Cubic LiCaPb2 from first principles

This crystal was derived from LiMgIn2 (F-43m; itself made from LiIn by substitution) by replacing Mg by Ca, then replacing In by Pb.

GPAW relaxed the cell in PBEsol, with GPAW's PBE PAW data sets, plane waves to 550 eV, Gaussian smearing of 0.1 eV. That geometry also served for r2SCAN (VASP). A copy was also relaxed with the machine-learned potential MACE-MPA-0 and PW91 (VASP).

Computing times, on virtual CPUs of a shared server
Method | k-points | One run
PBEsol (GPAW) | 9×9×9 | 55 s on 2 CPUs
PW91 (VASP) | 9×9×9 | not given
r2SCAN (VASP) | 9×9×9 | not given
MACE-MPA-0 | n/a | under 1 s on 1 CPU
One run is the wall time to compute the 4-atom cell from scratch, at fixed geometry with those k-points, plus any analysis of its bands, orbitals and charges, which differs between methods.

A machine-learned potential finds that this structure, once disturbed, distorts and gains at least 84 meV per atom. The density of states is a broadened average over interpolated bands, and can be 20% or more from the value at the Fermi level itself. The Fermi velocity is from interpolated bands, which at times puts it 10 to 20% too low.

Property | PBEsol | MACE-MPA-0 | r2SCAN | PW91
Formation energy (eV/atom) | −0.288 | −0.246 | n/a | −0.278
Volume per atom (Å³) | 27.55 | 28.99 | n/a | 28.99
Density of states at E_F (states/eV per atom) | 0.44 | n/a | 0.40 | 0.45
Highest phonon at Γ (cm⁻¹) | 217 | 195 | n/a | n/a
Mean Fermi velocity (10⁵ m/s) | 6.1 | n/a | 6.6 | 6.1

It has no band gap in PBEsol.

At 0 K, PBEsol finds no imaginary vibration at the zone centre, though local-orbital RPBE in the program SIESTA finds almost no stiffness against one strain.

The crystal is cubic (F-43m). Its primitive cell in POSCAR format:
LiCaPb2
1.0
0 3.805 3.805
3.805 0 3.805
3.805 3.805 0
Li Ca Pb
1 1 2
Direct
0.5 0.5 0.5
0.25 0.25 0.25
0 0 0
0.75 0.75 0.75